Relaxed structures from a DFT study of P on O's site in BeO (P63mc)

They can include metastable forms and reference structures, such as a clean host or a free molecule. Learned potentials proposed many of the starting structures, and made any amorphous part.

A periodic cell (Be52O51P, charge -1), relaxed in r2SCAN:
104
Lattice="6.7271 6.991 0 -2.6908 9.3213 0 4.0363 2.3303 8.741" pbc="T T T"
Be 5.364 6.224 -0.001
Be -1.338 8.558 0.006
Be -0.004 10.854 0.007
Be 2.706 10.871 0.011
Be 5.401 10.883 0.006
Be 1.334 13.194 0.004
Be 4.032 13.222 0.011
O 1.391 3.985 1.65
O 4.018 3.851 1.651
O 5.296 6.129 1.651
O 0.016 6.209 1.653
O 2.69 6.231 1.651
O -1.28 8.457 1.655
O 1.335 8.535 1.653
O 3.929 8.535 1.65
P 6.733 8.547 1.661
O 0.116 10.843 1.655
O 2.73 10.879 1.653
O 5.35 10.991 1.654
O 4.019 13.237 1.654
Be 2.662 3.074 2.181
Be 3.998 5.384 2.181
Be 1.37 5.474 2.184
Be 0.021 7.73 2.188
Be 2.65 7.772 2.186
Be 1.412 10.092 2.181
Be 4.08 10.091 2.182
Be 2.691 12.43 2.176
Be 5.357 12.488 2.184
Be 4.023 14.8 2.179
Be 5.176 7.652 2.273
Be -1.143 9.977 2.277
Be 6.729 10.336 2.275
O 2.682 3.093 3.843
O 4.016 5.418 3.84
O 1.35 5.458 3.84
O 2.672 7.771 3.845
O 1.374 10.087 3.836
O 4.053 10.099 3.843
O 2.694 12.427 3.831
O 5.376 12.457 3.841
O 4.034 14.771 3.838
O 5.294 7.721 3.921
O 8.157 7.711 3.923
O 0.012 7.752 3.85
O 6.724 10.199 3.921
Be 6.727 8.546 4.244
Be 1.351 3.908 4.389
Be 4.029 3.871 4.356
Be 2.684 6.224 4.368
Be 5.372 6.197 4.388
Be 1.342 8.543 4.383
Be 4.015 8.548 4.4
Be 0.027 10.861 4.39
Be 2.705 10.865 4.357
Be 5.373 10.903 4.402
Be 4.037 13.222 4.359
Be 6.731 13.205 4.384
Be 5.392 15.513 4.405
O 4.037 3.883 6
O 2.679 6.23 6.003
O 5.396 6.207 6.015
O 1.342 8.547 6.033
O 6.729 8.548 6
O 9.431 8.535 6.017
O 4.024 8.554 6.039
O 2.694 10.86 5.996
O 5.367 10.886 6.04
O 8.076 10.894 6.015
O 4.049 13.212 5.998
O 6.734 13.206 6.033
O 5.381 15.515 6.047
Be 2.669 3.092 6.513
Be 4.036 5.469 6.507
Be 5.391 7.773 6.537
Be 8.063 7.767 6.54
Be 6.728 10.094 6.537
Be 2.719 12.411 6.499
Be 2.689 7.774 6.568
Be 1.347 10.104 6.563
Be 4.032 10.101 6.568
Be 5.386 12.432 6.564
Be 8.08 12.43 6.567
Be 4.033 14.749 6.569
Be 6.728 14.758 6.572
O 4.034 5.502 8.096
O 9.362 10.065 8.101
O 2.749 12.393 8.092
O 6.717 5.422 8.216
O 2.683 7.788 8.206
O 5.385 7.779 8.191
O 8.057 7.751 8.196
O 4.043 10.093 8.204
O 6.717 10.094 8.191
O 5.402 12.426 8.203
O 8.088 12.43 8.214
O 6.73 14.757 8.215
O 8.072 17.102 8.211
Be 4.037 3.883 8.485
Be 5.367 6.216 8.739
Be 4.04 8.546 8.737
Be 6.725 8.546 8.731
Be 5.384 10.872 8.738
Be 8.078 10.863 8.739

A periodic cell (Be52O51P, charge +1), relaxed in r2SCAN:
104
Lattice="6.7271 6.991 0 -2.6908 9.3213 0 4.0363 2.3303 8.741" pbc="T T T"
Be 0.001 6.189 0.019
Be 2.681 6.194 0.002
Be 2.7 10.869 0.014
Be 1.345 13.186 0.012
Be 4.035 13.198 0.009
Be 1.395 3.87 0.106
Be 5.338 10.869 0.109
P 6.73 8.75 1.457
O 5.325 6.192 1.647
O -1.31 8.519 1.638
O 1.324 8.546 1.649
O 3.905 8.565 1.636
O 0.132 10.882 1.642
O 4.04 3.888 1.669
O 1.414 4.007 1.726
O 0.006 6.23 1.669
O 2.694 6.243 1.662
O 2.718 10.896 1.66
O 5.326 11.012 1.723
O 4.019 13.254 1.656
Be 2.707 3.113 2.205
Be 4.011 5.42 2.183
Be 1.37 5.515 2.216
Be 5.138 7.72 2.159
Be 0.009 7.761 2.193
Be 2.635 7.784 2.189
Be -1.111 10.042 2.158
Be 1.414 10.096 2.184
Be 4.038 10.12 2.209
Be 2.699 12.441 2.183
Be 5.35 12.522 2.216
Be 4.026 14.8 2.169
Be 6.726 10.43 2.378
O -0.002 7.781 3.847
O 2.684 7.774 3.848
O 5.365 7.777 3.807
O 8.079 7.773 3.8
O 1.354 10.092 3.834
O 4.034 14.782 3.823
O 2.695 3.108 3.865
O 4.033 5.429 3.885
O 1.347 5.473 3.864
O 4.044 10.102 3.85
O 6.724 10.185 3.942
O 2.695 12.435 3.854
O 5.379 12.467 3.861
Be 4.041 3.851 4.33
Be 5.411 6.238 4.333
Be 6.726 8.575 4.345
Be 1.354 3.925 4.407
Be 2.668 6.244 4.359
Be 1.341 8.547 4.384
Be 4.029 8.557 4.378
Be 0.004 10.859 4.357
Be 2.693 10.857 4.356
Be 5.354 10.914 4.418
Be 4.047 13.235 4.363
Be 6.724 13.23 4.397
Be 5.38 15.541 4.37
O 2.704 6.204 6.039
O 5.383 6.201 6.019
O 1.352 8.528 6.035
O 4.039 8.523 6.025
O 6.715 8.531 6.013
O 9.407 8.502 5.99
O 2.696 10.837 5.99
O 5.358 10.882 6.045
O 8.055 10.886 6.028
O 4.06 13.211 6.002
O 6.743 13.201 6.041
O 5.376 15.521 6.024
O 4.041 3.864 6.115
Be 4.043 5.443 6.196
Be 9.312 10.021 6.48
Be 1.346 10.076 6.549
Be 2.803 12.353 6.476
Be 8.054 7.741 6.55
Be 2.697 7.765 6.581
Be 5.378 7.76 6.57
Be 4.038 10.07 6.566
Be 6.698 10.088 6.552
Be 5.404 12.427 6.571
Be 8.073 12.425 6.585
Be 4.046 14.746 6.567
Be 6.729 14.751 6.568
Be 4.04 3.691 8.071
O 9.336 10.008 8.087
O 2.78 12.34 8.086
O 6.714 5.413 8.22
O 2.703 7.721 8.225
O 5.363 7.708 8.22
O 8.049 7.731 8.202
O 4.04 10.054 8.206
O 6.706 10.067 8.194
O 5.408 12.413 8.209
O 8.094 12.413 8.227
O 6.73 14.75 8.217
O 8.067 17.077 8.201
O 4.038 5.199 8.616
Be 9.39 8.504 8.731
Be 2.706 10.831 8.731
Be 5.376 10.854 8.737
Be 8.036 10.854 8.727
Be 4.072 13.183 8.733

A periodic cell (Be52O51P, charge +3), relaxed in r2SCAN:
104
Lattice="6.7271 6.991 0 -2.6908 9.3213 0 4.0363 2.3303 8.741" pbc="T T T"
Be -0.01 6.196 0.008
Be 2.7 6.198 0.004
Be 1.354 8.522 0.001
Be 2.686 10.869 0.013
Be 1.361 13.194 0.009
Be 4.018 13.218 0.001
Be 5.259 10.932 0.07
P 0.286 2.146 1.321
O -1.323 8.536 1.63
O 1.263 3.597 1.686
O 4.016 3.893 1.684
O -0.007 6.208 1.669
O 2.68 6.186 1.681
O 5.362 6.273 1.671
O 1.353 8.523 1.657
O 4.019 8.564 1.653
O 0.144 10.841 1.656
O 2.695 10.891 1.665
O 5.228 11.062 1.695
O 3.988 13.29 1.656
Be 2.785 3.023 2.248
Be 4.024 5.419 2.206
Be 0.012 7.768 2.195
Be 2.666 7.783 2.192
Be -1.098 9.984 2.181
Be 1.425 10.065 2.205
Be 3.986 10.133 2.223
Be 2.698 12.441 2.191
Be 5.296 12.569 2.218
Be 4.028 14.814 2.189
Be 1.326 5.621 2.266
Be 5.151 7.708 2.29
Be 6.405 10.519 2.519
O 1.332 5.439 3.835
O 0 7.775 3.841
O 2.694 7.766 3.837
O 5.377 7.787 3.84
O 8.067 7.794 3.783
O 1.352 10.082 3.846
O 4.044 14.783 3.833
O 2.693 3.1 3.873
O 4.041 5.427 3.935
O 4.034 10.101 3.86
O 2.69 12.429 3.858
O 5.371 12.451 3.859
O 6.682 10.162 3.972
Be 4.046 3.83 4.322
Be 1.345 3.902 4.415
Be 2.646 6.248 4.357
Be 5.443 6.241 4.355
Be 1.342 8.543 4.391
Be 4.018 8.564 4.408
Be 6.726 8.559 4.389
Be 0.008 10.847 4.375
Be 2.683 10.852 4.374
Be 4.043 13.231 4.368
Be 6.701 13.228 4.407
Be 5.388 15.54 4.376
Be 5.308 10.917 4.49
Be 4.037 5.464 6.03
O 2.683 6.21 6.018
O 5.396 6.21 6.024
O 1.35 8.529 6.034
O 4.04 8.524 6.038
O 6.722 8.529 6.032
O 9.399 8.511 6.006
O 2.695 10.833 6.003
O 8.055 10.876 6.035
O 4.073 13.211 6
O 6.741 13.203 6.036
O 5.383 15.53 6.021
O 4.036 3.872 6.145
O 5.358 10.876 6.08
Be 9.288 10.01 6.505
Be 2.847 12.334 6.471
Be 4.064 14.742 6.547
Be 8.059 7.738 6.57
Be 2.689 7.769 6.572
Be 5.379 7.768 6.563
Be 1.341 10.073 6.553
Be 4.034 10.065 6.585
Be 6.702 10.083 6.575
Be 5.413 12.428 6.579
Be 8.065 12.426 6.578
Be 6.733 14.756 6.57
Be 4.059 3.752 7.835
O 2.761 12.357 8.089
O 6.73 5.409 8.213
O 2.693 7.746 8.217
O 5.372 7.711 8.239
O 8.068 7.746 8.229
O 4.047 10.058 8.22
O 6.732 10.068 8.22
O 9.407 10.054 8.165
O 5.406 12.41 8.212
O 8.081 12.415 8.222
O 6.725 14.749 8.225
O 8.071 17.086 8.203
O 4.024 5.234 8.54
Be 5.462 6.211 8.68
Be 9.419 8.524 8.736
Be 2.703 10.837 8.715
Be 8.064 10.866 8.732
Be 4.085 13.163 8.72

A periodic cell (Be52O51P, charge +3, atomic moments summing to 1.3 μB), relaxed in r2SCAN:
104
Lattice="6.7271 6.991 0 -2.6908 9.3213 0 4.0363 2.3303 8.741" pbc="T T T"
Be 2.702 6.224 0.014
Be 1.346 8.549 -0.001
Be 2.694 10.894 0.009
Be 1.351 13.197 0.008
Be 4.041 13.202 0.01
Be 5.395 6.107 0.076
Be 3.949 8.616 0.074
P 6.472 8.399 1.231
O -1.335 8.5 1.648
O 5.356 10.914 1.648
O 1.342 3.888 1.665
O 4.007 3.852 1.681
O 5.32 6.147 1.716
O 0 6.201 1.655
O 2.686 6.215 1.675
O 1.319 8.542 1.656
O 3.951 8.538 1.711
O 0.004 10.86 1.663
O 2.698 10.876 1.664
O 4.018 13.217 1.664
Be 2.677 3.085 2.195
Be 3.967 5.36 2.215
Be 1.348 5.471 2.189
Be 0.017 7.718 2.2
Be 2.591 7.76 2.223
Be 1.39 10.089 2.187
Be 4.017 10.121 2.232
Be 2.691 12.42 2.19
Be 5.354 12.482 2.195
Be 4.032 14.732 2.23
Be -1.078 9.907 2.277
Be 6.699 10.423 2.276
Be 4.967 7.538 2.428
O 1.335 5.44 3.832
O -0.006 7.766 3.845
O 8.069 7.755 3.816
O 1.345 10.087 3.831
O 6.716 10.101 3.815
O 5.386 12.425 3.837
O 2.696 3.106 3.936
O 4.027 5.428 3.872
O 5.342 7.749 3.899
O 2.676 7.766 3.854
O 4.036 10.098 3.856
O 2.693 12.428 3.859
O 4.04 14.756 3.854
Be 4.085 3.899 4.3
Be 1.299 3.927 4.353
Be 2.663 6.227 4.378
Be 5.405 6.189 4.412
Be 1.333 8.538 4.395
Be 6.717 8.541 4.375
Be 3.998 8.565 4.434
Be 0.014 10.812 4.353
Be 2.69 10.857 4.366
Be 5.354 10.886 4.404
Be 4.062 13.204 4.367
Be 6.72 13.213 4.389
Be 5.38 15.506 4.407
Be 2.656 3.089 5.995
O 2.673 6.244 6.011
O 5.41 6.229 6.021
O 4.04 8.544 6.047
O 9.424 8.54 6.015
O 1.341 8.561 6.036
O 6.745 8.558 6.015
O 2.706 10.848 6.007
O 5.397 10.876 6.035
O 8.071 10.89 6.013
O 4.077 13.211 6.005
O 6.743 13.212 6.034
O 5.39 15.547 6.038
O 4.039 3.884 6.14
Be 4.034 5.616 6.472
Be 2.852 12.341 6.463
Be 2.677 7.802 6.569
Be 5.403 7.793 6.566
Be 8.07 7.769 6.571
Be 1.356 10.094 6.567
Be 4.063 10.082 6.568
Be 6.732 10.097 6.569
Be 5.421 12.431 6.567
Be 8.072 12.45 6.567
Be 4.063 14.763 6.566
Be 6.734 14.766 6.572
Be 4.152 3.947 7.77
O 4.061 5.498 8.121
O 2.759 12.418 8.117
O 6.737 5.441 8.217
O 2.692 7.783 8.212
O 5.407 7.78 8.214
O 8.098 7.795 8.227
O 4.053 10.095 8.208
O 6.772 10.106 8.221
O 5.404 12.431 8.219
O 8.092 12.426 8.224
O 6.733 14.768 8.225
O 8.075 17.111 8.224
O 9.649 10.231 8.619
Be 5.413 6.238 8.727
Be 4.048 8.546 8.739
Be 2.72 10.849 8.721
Be 4.073 13.215 8.726
Be 9.411 13.244 8.724

A periodic cell (Be52O51P, atomic moments summing to 0.7 μB), relaxed in r2SCAN:
104
Lattice="6.7271 6.991 0 -2.6908 9.3213 0 4.0363 2.3303 8.741" pbc="T T T"
Be 2.701 10.875 0.005
Be 1.338 13.198 -0.001
Be 4.031 13.221 0.004
P 6.769 8.552 1.597
O 1.346 3.919 1.655
O 4.018 3.865 1.651
O 0.014 6.196 1.653
O 2.691 6.218 1.655
O 5.335 6.195 1.66
O -1.281 8.444 1.654
O 1.34 8.536 1.652
O 3.968 8.54 1.657
O 0.069 10.843 1.656
O 2.709 10.88 1.654
O 5.328 10.989 1.653
O 4.008 13.24 1.653
Be 2.675 3.078 2.188
Be 4.006 5.394 2.183
Be 1.361 5.455 2.184
Be 0.031 7.716 2.19
Be 2.646 7.769 2.186
Be 1.396 10.091 2.184
Be 4.048 10.112 2.188
Be 2.686 12.432 2.182
Be 5.346 12.496 2.185
Be 4.035 14.78 2.187
Be 5.117 7.652 2.342
Be -1.138 9.914 2.297
Be 6.648 10.372 2.303
O 2.682 3.095 3.841
O 1.35 5.446 3.831
O 4.027 5.429 3.836
O 0.013 7.752 3.847
O 2.682 7.772 3.837
O 1.364 10.087 3.832
O 4.048 10.098 3.841
O 2.693 12.427 3.834
O 5.379 12.448 3.838
O 4.038 14.772 3.837
O 5.321 7.742 3.913
O 8.136 7.72 3.916
O 6.717 10.17 3.909
Be 6.736 8.546 4.331
Be 1.352 3.903 4.39
Be 4.032 3.875 4.355
Be 2.683 6.223 4.366
Be 5.383 6.195 4.394
Be 1.343 8.542 4.384
Be 4.011 8.557 4.414
Be 0.026 10.862 4.392
Be 2.698 10.866 4.358
Be 5.363 10.901 4.412
Be 4.04 13.219 4.359
Be 6.732 13.202 4.385
Be 5.395 15.508 4.414
O 4.041 3.885 6.003
O 2.681 6.231 5.998
O 5.4 6.212 6.012
O 1.342 8.549 6.03
O 4.03 8.55 6.041
O 6.735 8.55 6.015
O 9.43 8.538 6.019
O 2.695 10.859 5.992
O 5.37 10.884 6.041
O 8.075 10.889 6.016
O 4.054 13.212 5.993
O 6.735 13.205 6.031
O 5.384 15.518 6.048
Be 2.671 3.095 6.508
Be 4.036 5.478 6.494
Be 5.392 7.772 6.547
Be 6.728 10.1 6.548
Be 2.73 12.407 6.486
Be 2.686 7.776 6.564
Be 8.074 7.764 6.551
Be 1.35 10.102 6.559
Be 4.034 10.099 6.568
Be 5.389 12.434 6.562
Be 8.08 12.433 6.56
Be 4.037 14.749 6.565
Be 6.731 14.757 6.571
O 4.036 5.509 8.091
O 9.379 10.077 8.117
O 2.758 12.393 8.084
O 6.718 5.424 8.215
O 2.684 7.787 8.205
O 5.391 7.775 8.198
O 8.068 7.76 8.205
O 4.047 10.09 8.204
O 6.727 10.095 8.199
O 5.402 12.426 8.206
O 8.085 12.43 8.212
O 6.73 14.759 8.216
O 8.074 17.104 8.211
Be 4.061 3.898 8.403
Be 5.37 6.219 8.723
Be 4.042 8.543 8.736
Be 6.729 8.545 8.734
Be 9.41 8.556 8.727
Be 2.707 10.877 8.732
Be 5.387 10.871 8.735
Be 8.077 10.87 8.728
Be 4.042 13.184 8.731
Be 9.425 13.222 8.731

A periodic cell (Be52O51P, charge +2, atomic moments summing to 0.7 μB), relaxed in r2SCAN:
104
Lattice="6.7271 6.991 0 -2.6908 9.3213 0 4.0363 2.3303 8.741" pbc="T T T"
Be 0.001 6.193 0.021
Be 2.688 6.2 0.009
Be 2.692 10.875 0.016
Be 1.351 13.194 0.014
Be 4.028 13.205 0.01
Be 1.411 3.883 0.095
Be 5.31 10.896 0.102
P 6.762 8.824 1.354
O -1.308 8.504 1.637
O 3.959 8.566 1.648
O 0.083 10.88 1.644
O 4.029 3.894 1.683
O 1.372 3.952 1.734
O 0.004 6.221 1.672
O 2.697 6.23 1.678
O 5.346 6.23 1.667
O 1.334 8.549 1.653
O 2.699 10.894 1.666
O 5.295 11.026 1.719
O 4.006 13.261 1.661
Be 2.706 3.105 2.22
Be 4.012 5.42 2.194
Be 1.358 5.505 2.221
Be 0.021 7.751 2.198
Be 2.636 7.785 2.193
Be -1.117 9.978 2.174
Be 1.396 10.097 2.19
Be 4.016 10.135 2.221
Be 2.694 12.441 2.187
Be 5.336 12.54 2.22
Be 4.035 14.794 2.18
Be 5.106 7.692 2.26
Be 6.636 10.48 2.403
O -0.003 7.781 3.849
O 2.688 7.78 3.844
O 5.368 7.784 3.827
O 8.064 7.781 3.789
O 1.344 10.094 3.836
O 4.04 14.782 3.827
O 2.688 3.11 3.875
O 4.034 5.429 3.935
O 1.34 5.463 3.858
O 4.037 10.104 3.856
O 6.71 10.174 3.933
O 2.692 12.433 3.86
O 5.377 12.464 3.862
Be 4.041 3.831 4.312
Be 5.438 6.243 4.348
Be 1.344 3.922 4.413
Be 2.638 6.259 4.357
Be 1.337 8.55 4.388
Be 4.02 8.568 4.402
Be 6.726 8.578 4.369
Be 0 10.858 4.362
Be 2.686 10.854 4.363
Be 5.34 10.917 4.436
Be 4.05 13.233 4.367
Be 6.719 13.229 4.403
Be 5.384 15.539 4.379
Be 4.04 5.465 6.041
O 2.692 6.213 6.029
O 5.394 6.21 6.015
O 1.352 8.533 6.036
O 4.04 8.522 6.036
O 6.718 8.533 6.022
O 9.401 8.511 5.999
O 2.696 10.834 5.994
O 8.055 10.884 6.036
O 4.069 13.216 6.002
O 6.743 13.206 6.045
O 5.377 15.528 6.027
O 5.36 10.881 6.055
O 4.04 3.876 6.152
Be 9.292 10.015 6.49
Be 2.843 12.336 6.467
Be 8.054 7.742 6.563
Be 2.693 7.768 6.584
Be 5.379 7.762 6.579
Be 1.342 10.076 6.552
Be 4.04 10.066 6.573
Be 6.697 10.088 6.563
Be 5.411 12.43 6.573
Be 8.07 12.431 6.586
Be 4.051 14.751 6.57
Be 6.731 14.758 6.571
Be 4.07 3.745 7.872
O 9.379 10.039 8.131
O 2.78 12.349 8.077
O 6.716 5.419 8.227
O 2.701 7.729 8.229
O 5.368 7.709 8.232
O 8.061 7.746 8.218
O 4.044 10.057 8.209
O 6.718 10.073 8.208
O 5.409 12.415 8.212
O 8.092 12.417 8.232
O 6.727 14.753 8.223
O 8.071 17.082 8.204
O 4.044 5.163 8.652
Be 9.408 8.514 8.735
Be 2.708 10.834 8.723
Be 5.378 10.857 8.74
Be 8.042 10.863 8.73
Be 4.076 13.182 8.722

A periodic cell (Be52O51P, charge +2, atomic moments summing to 2 μB), relaxed in r2SCAN:
104
Lattice="6.7271 6.991 0 -2.6908 9.3213 0 4.0363 2.3303 8.741" pbc="T T T"
Be 2.701 10.878 0
Be 1.344 13.197 0
Be 4.03 13.21 -0.001
P 6.733 8.542 1.457
O 1.363 3.918 1.664
O 4.029 3.862 1.662
O 0.006 6.205 1.656
O 2.698 6.221 1.664
O 5.345 6.182 1.664
O -1.317 8.509 1.657
O 1.335 8.543 1.655
O 3.994 8.54 1.657
O 0.048 10.86 1.662
O 2.714 10.881 1.658
O 5.371 10.924 1.655
O 4.024 13.222 1.657
Be 2.704 3.101 2.206
Be 3.998 5.376 2.198
Be 1.369 5.488 2.196
Be 0.033 7.718 2.199
Be 2.633 7.767 2.197
Be 1.42 10.089 2.193
Be 4.036 10.111 2.204
Be 2.694 12.429 2.196
Be 5.353 12.493 2.195
Be 4.03 14.752 2.201
Be 5.036 7.573 2.338
Be -1.002 9.895 2.339
Be 6.724 10.496 2.339
O 1.346 5.44 3.837
O 0.002 7.763 3.843
O 2.69 7.768 3.839
O 1.352 10.093 3.835
O 4.043 10.096 3.841
O 5.381 12.433 3.837
O 4.039 14.763 3.837
O 2.697 3.105 3.862
O 4.036 5.424 3.859
O 5.357 7.751 3.862
O 8.1 7.751 3.863
O 6.728 10.128 3.863
O 2.687 12.431 3.861
Be 1.362 3.904 4.399
Be 4.041 3.878 4.373
Be 2.681 6.222 4.373
Be 5.397 6.189 4.4
Be 1.343 8.542 4.385
Be 6.729 8.545 4.384
Be 4.012 8.561 4.41
Be 0.029 10.874 4.4
Be 2.694 10.865 4.367
Be 5.354 10.892 4.41
Be 4.044 13.211 4.369
Be 6.727 13.204 4.387
Be 5.383 15.502 4.412
O 2.679 6.233 6.009
O 5.396 6.221 6.02
O 1.342 8.546 6.025
O 4.033 8.542 6.033
O 6.732 8.548 6.018
O 9.416 8.527 6.021
O 2.697 10.854 6.008
O 5.372 10.88 6.033
O 8.059 10.883 6.019
O 4.059 13.205 6.01
O 6.735 13.207 6.027
O 5.385 15.523 6.036
O 4.039 3.883 6.13
Be 4.032 5.539 6.487
Be 9.333 10.048 6.489
Be 2.784 12.374 6.479
Be 8.064 7.747 6.562
Be 2.679 7.784 6.567
Be 5.389 7.782 6.559
Be 1.349 10.086 6.559
Be 4.043 10.085 6.567
Be 6.71 10.099 6.559
Be 5.405 12.431 6.566
Be 8.069 12.44 6.562
Be 4.047 14.754 6.562
Be 6.733 14.755 6.574
Be 4.04 3.882 7.971
O 4.04 5.48 8.146
O 9.381 10.074 8.146
O 2.733 12.403 8.142
O 6.72 5.426 8.213
O 2.689 7.778 8.215
O 5.386 7.77 8.207
O 8.064 7.759 8.21
O 4.041 10.095 8.21
O 6.726 10.093 8.205
O 5.394 12.426 8.215
O 8.086 12.425 8.214
O 6.727 14.758 8.222
O 8.069 17.1 8.213
Be 5.4 6.233 8.726
Be 4.04 8.546 8.735
Be 6.726 8.544 8.739
Be 9.402 8.519 8.727
Be 2.701 10.85 8.723
Be 5.385 10.871 8.734
Be 8.048 10.878 8.724
Be 4.064 13.203 8.725
Be 9.407 13.229 8.723

A periodic cell (Be52O51P, charge +5), relaxed in r2SCAN:
104
Lattice="6.7271 6.991 0 -2.6908 9.3213 0 4.0363 2.3303 8.741" pbc="T T T"
P 0.002 2.817 1.506
O -0.002 6.177 1.644
O 2.721 6.194 1.646
O -1.354 8.543 1.647
O 1.343 8.521 1.646
O 4.049 8.533 1.645
O -0.01 10.859 1.645
O 4.012 13.206 1.628
O 1.285 3.824 1.655
O 4.02 3.852 1.673
O 5.374 6.204 1.667
O 5.452 10.822 1.653
O 2.713 10.852 1.653
Be 1.402 5.548 2.08
Be 5.316 12.562 2.092
Be 2.771 3.028 2.229
Be 4.04 5.38 2.184
Be 0.013 7.764 2.174
Be 2.66 7.762 2.172
Be 3.957 10.033 2.23
Be 1.381 10.064 2.178
Be 2.693 12.398 2.178
Be 4.029 14.766 2.182
Be 5.142 7.615 2.276
Be -1.11 9.944 2.277
Be 6.712 11.547 3.356
O 1.27 5.357 3.776
O 2.675 7.726 3.816
O -0.008 7.769 3.822
O 5.386 7.755 3.816
O 8.061 7.764 3.814
O 4.011 10.045 3.838
O 1.342 10.071 3.819
O 2.708 12.395 3.842
O 5.447 12.355 3.779
O 4.052 14.725 3.823
O 2.724 3.059 3.858
O 4.03 5.393 3.922
O 6.724 10.136 3.911
Be 4.07 3.803 4.334
Be 2.663 6.22 4.334
Be 5.446 6.204 4.349
Be 1.343 8.542 4.376
Be 4.004 8.502 4.395
Be 6.729 8.513 4.381
Be 0.021 10.811 4.397
Be 2.666 10.83 4.38
Be 4.011 13.198 4.368
Be 5.373 15.522 4.39
Be 1.463 3.748 4.497
Be 5.239 10.74 4.519
Be 6.707 13.339 4.473
Be 4.035 5.441 6.029
O 2.665 6.187 5.989
O 5.394 6.193 6.012
O 1.342 8.522 6.012
O 4.031 8.508 6.016
O 6.723 8.523 6.009
O 9.409 8.504 6.013
O 2.69 10.834 6.008
O 8.074 10.845 6.046
O 4.069 13.173 5.983
O 6.728 13.186 6.028
O 5.384 15.511 6.012
O 5.356 10.842 6.064
O 4.043 3.864 6.164
Be 2.676 7.769 6.525
Be 5.383 7.767 6.527
Be 9.334 9.998 6.55
Be 2.804 12.341 6.507
Be 4.072 14.719 6.527
Be 8.065 7.727 6.558
Be 1.342 10.067 6.556
Be 4.011 10.053 6.588
Be 6.705 10.059 6.581
Be 5.391 12.402 6.582
Be 8.052 12.397 6.555
Be 6.729 14.757 6.574
Be 4.05 3.79 7.984
O 6.74 5.405 8.186
O 2.689 7.747 8.192
O 8.077 7.739 8.208
O 5.386 7.75 8.196
O 4.027 10.067 8.218
O 6.731 10.074 8.213
O 9.411 10.061 8.192
O 2.723 12.392 8.168
O 5.385 12.407 8.213
O 8.069 12.402 8.195
O 6.724 14.737 8.21
O 8.069 17.077 8.204
O 4.042 5.343 8.563
Be 5.504 6.252 8.562
Be 9.301 13.25 8.587
Be 4.034 8.537 8.686
Be 6.764 8.538 8.704
Be 9.421 8.51 8.73
Be 2.684 10.847 8.724
Be 8.064 10.844 8.718
Be 5.378 10.851 8.727
Be 4.052 13.17 8.716
Be 6.708 13.19 8.734
Be 5.401 15.516 8.731
Be 8.041 15.542 8.7

A periodic cell (Be52O51P, charge +4, atomic moments summing to 0.6 μB), relaxed in r2SCAN:
104
Lattice="6.7271 6.991 0 -2.6908 9.3213 0 4.0363 2.3303 8.741" pbc="T T T"
Be 0.007 6.202 0.018
Be 2.701 6.212 0.024
Be 1.333 8.537 0.003
Be 2.676 10.892 0.018
Be 1.362 13.203 0.023
Be 4.036 13.207 0.011
Be 1.44 3.908 0.075
Be 5.403 6.124 0.073
Be 3.926 8.596 0.058
Be 5.282 10.942 0.06
P 6.516 8.672 0.925
O -1.352 8.549 1.632
O 1.336 3.883 1.729
O 4.01 3.885 1.72
O -0.005 6.216 1.669
O 2.692 6.219 1.695
O 5.352 6.222 1.728
O 1.314 8.549 1.655
O 3.962 8.553 1.695
O -0.007 10.884 1.656
O 2.689 10.884 1.667
O 5.339 10.937 1.694
O 4.017 13.239 1.664
Be 2.683 3.089 2.225
Be 3.993 5.406 2.215
Be 1.347 5.5 2.209
Be 0.002 7.749 2.201
Be 2.596 7.779 2.217
Be 1.375 10.093 2.184
Be 3.999 10.125 2.249
Be 2.703 12.425 2.187
Be 5.345 12.518 2.217
Be 4.045 14.766 2.217
Be -1.13 9.963 2.251
Be 4.998 7.606 2.392
Be 6.677 10.521 2.391
O 1.324 5.454 3.843
O 8.057 7.77 3.807
O 1.343 10.086 3.827
O 5.39 12.433 3.849
O 4.059 14.766 3.845
O -0.005 7.777 3.85
O 2.68 7.778 3.852
O 5.369 7.779 3.869
O 4.038 10.092 3.863
O 6.707 10.12 3.871
O 2.715 12.418 3.85
O 2.69 3.103 3.97
O 4.039 5.439 3.971
Be 4.097 3.849 4.231
Be 1.28 3.949 4.385
Be 5.485 6.242 4.379
Be 2.601 6.27 4.361
Be 1.333 8.544 4.401
Be 4.007 8.568 4.44
Be 6.727 8.556 4.395
Be 0.008 10.78 4.352
Be 2.692 10.839 4.361
Be 5.337 10.895 4.439
Be 4.075 13.216 4.363
Be 6.708 13.23 4.407
Be 5.393 15.52 4.41
Be 2.632 3.063 5.902
Be 4.039 5.508 5.899
O 2.679 6.221 6.02
O 5.412 6.207 6.023
O 1.351 8.543 6.045
O 6.734 8.54 6.037
O 9.422 8.518 6.011
O 2.711 10.822 5.993
O 8.063 10.886 6.026
O 4.098 13.216 5.996
O 6.751 13.208 6.048
O 5.39 15.543 6.047
O 4.039 3.88 6.077
O 4.047 8.518 6.055
O 5.387 10.87 6.056
Be 2.933 12.291 6.44
Be 2.692 7.775 6.58
Be 5.39 7.761 6.588
Be 8.069 7.763 6.585
Be 1.358 10.077 6.565
Be 4.063 10.055 6.577
Be 6.722 10.082 6.579
Be 5.435 12.426 6.576
Be 8.075 12.438 6.583
Be 4.071 14.755 6.577
Be 6.738 14.761 6.582
Be 4.135 3.826 7.611
O 2.763 12.391 8.061
O 6.736 5.436 8.238
O 2.702 7.746 8.227
O 5.389 7.729 8.243
O 8.098 7.788 8.248
O 4.046 10.072 8.216
O 6.75 10.086 8.227
O 5.399 12.423 8.225
O 8.086 12.42 8.242
O 6.73 14.765 8.24
O 8.075 17.097 8.221
O 4.068 5.233 8.53
O 9.613 10.175 8.534
Be 2.712 10.84 8.713
Be 4.075 13.203 8.719
